Cr2Se3S (Cm)

This crystal was built from CrS2 (P63/mmc) by replacing 75% of the S by Se in an ordered pattern.

Structure relaxed by rVV10 in our DFT code. Also run on that structure: TASK (VASP). Relaxed separately: r2SCAN+rVV10 (our DFT code).

Computing times, on virtual CPUs of a shared AMD EPYC server
Method | k-points | One run
rVV10 (our DFT code) | 7×7×7 | 4 min on 8 CPUs
r2SCAN+rVV10 (our DFT code) | 7×7×7 | 3.2 min on 6 CPUs
TASK (VASP) | 7×7×7 | not given
HSE06 (VASP) | 4×4×4 | not given
One run is the wall time to compute the 12-atom cell from scratch, at fixed geometry with those k-points, plus any analysis of its bands, orbitals and charges, which differs between methods.

TASK is a meta-GGA for band gaps, whose exchange depends strongly on the kinetic energy density, with LDA correlation. Bulk Cr2Se3S was computed with parallel spins. At its relaxed geometry under rVV10, the lower of two antiparallel starts ends within 15 meV per magnetic atom, so the true order is left open. The geometry comes from the rVV10 functional, which tends to make lattice constants too large, by up to about 3%.

data_Cr2Se3S
_symmetry_space_group_name_H-M 'Cm'
_symmetry_Int_Tables_number 8
_cell_length_a 26.089
_cell_length_b 3.221
_cell_length_c 5.603
_cell_angle_alpha 90
_cell_angle_beta 101.95
_cell_angle_gamma 90
loop_
_atom_site_label
_atom_site_fract_x
_atom_site_fract_y
_atom_site_fract_z
Se1 0.0647 0 0.7341
Se2 0.5621 0 0.2321
S1 0.932 0 0.2628
Se3 0.4385 0 0.7684
Se4 0.8124 0 0.1486
Se5 0.3145 0 0.6479
Se6 0.1885 0 0.8543
S2 0.6819 0 0.3467
Cr1 0.1262 0 0.1313
Cr2 0.6264 0 0.6189
Cr3 0.3765 0 0.3716
Cr4 0.8762 0 0.8834

Method | Spin moment per atom (μB)
rVV10 | n/a
r2SCAN+rVV10 | 0.67
TASK | 0.67

Local-orbital LDA in the program CP2K disagrees on the spin moment per atom, giving 0.00 μB. The hybrid HSEsol in our DFT code has no result, as its electronic state failed the program's own checks. The hybrid HSE06 in our DFT code has no result, as its electronic state failed the program's own checks.

At 0 K, rVV10 finds no imaginary vibration at the zone centre.